Relaxed structures: AuBr

The crystal structure of AuBr was changed from I41/amd to P42/ncm or wurtzite. The composition was held, and the atoms and the lattice relaxed within each structure's symmetry.

AuBr (P42/ncm), relaxed in PBE+D3(BJ) (GPAW) (doubtful):
{"group": "P4_2/ncm", "origin": 2, "cell": {"a": 4.209, "c": 12.445}, "sites": [["Au", "4c", 0, 0, 0.5], ["Br", "4e", 0.25, 0.25, 0.3381]]}

AuBr (P63mc), unstable to distortion according to a learned potential, relaxed in PBE+D3(BJ) (GPAW) (doubtful):
{"group": "P6_3mc", "cell": {"a": 3.95, "c": 8.165}, "sites": [["Au", "2b", "1/3", "2/3", 0.0355], ["Br", "2b", "1/3", "2/3", 0.3405]]}
